Computed properties of Y2Ga3Al3 (Pmmm)

The starting structure is a calculated one from the Alexandria database (agm005573897).

How was it computed?
The geometry is from r2SCAN (our DFT code, 500 eV cutoff) under symmetry constraints. Values from the hybrid HSE06 (our DFT code) follow a separate relaxation.

Computing times, on virtual CPUs of a shared AMD EPYC server
Method | k-points | One run
r2SCAN (our DFT code) | 9×9×5 | 72 s on 1 CPU
MS-PBEl (VASP) | 9×9×5 | not given
r2SCAN+SOC (our DFT code) | 9×9×5 | 74 s on 2 CPUs
HSE12s (our DFT code) | 7×7×4 | 47 s on 4 CPUs
HSE06 (our DFT code) | 7×7×4 | 45 s on 4 CPUs
One run is the wall time to compute the 8-atom cell from scratch, at fixed geometry with those k-points, plus any analysis of its bands, orbitals and charges, which differs between methods.

The resistivity is only the part that phonons cause in a perfect, ordered crystal, by the Boltzmann equation with harmonic phonons and no thermal expansion. In tests, half of 74 compounds measured 1.1 to 2 times r2SCAN's value, or 1.2 to 2.1 times PBEsol's, in part from their defects. A quarter measured more, carbides often several times as much, and a few about a third less than was computed. The mean over directions is the inverse of the mean conductivity, and is near a polycrystal's value. HSE06 tends to make a metal's bands too wide and its moments too large, so a GGA is often nearer to measurement.

Where are the atoms?
The crystal is orthorhombic (Pmmm). Its primitive cell in JSON:
{"lattice_angstrom": [[4.248, 0.0, 0.0], [0.0, 4.2743, 0.0], [0.0, 0.0, 8.3912]], "species": ["Al", "Al", "Al", "Ga", "Ga", "Ga", "Y", "Y"], "fractional": [[0.0, 0.5, 0.5], [0.5, 0.5, 0.2532], [0.5, 0.5, 0.7468], [0.5, 0.0, 0.0], [0.5, 0.0, 0.5], [0.0, 0.5, 0.0], [0.0, 0.0, 0.2472], [0.0, 0.0, 0.7528]]}

What does the calculation predict?
Property | Method and value
Formation energy (eV/atom) | r2SCAN gives −0.492, HSE06 gives −0.517
Volume per atom (Å³) | r2SCAN gives 19.05, HSE06 gives 19.11
Resistivity from phonons at 300 K (mean over directions), in μΩ cm | r2SCAN gives 14.5
Bulk modulus (GPa) | HSE06 gives 74

It has no band gap in r2SCAN. It has none in HSE12s or HSE06 either.

What is known of its stability?
At 0 K, r2SCAN finds no imaginary vibration in a supercell of 144 atoms, though the machine-learned potential MACE-MPA-0 finds it unstable, with imaginary vibration in a supercell of 32 atoms (down to 37i cm⁻¹).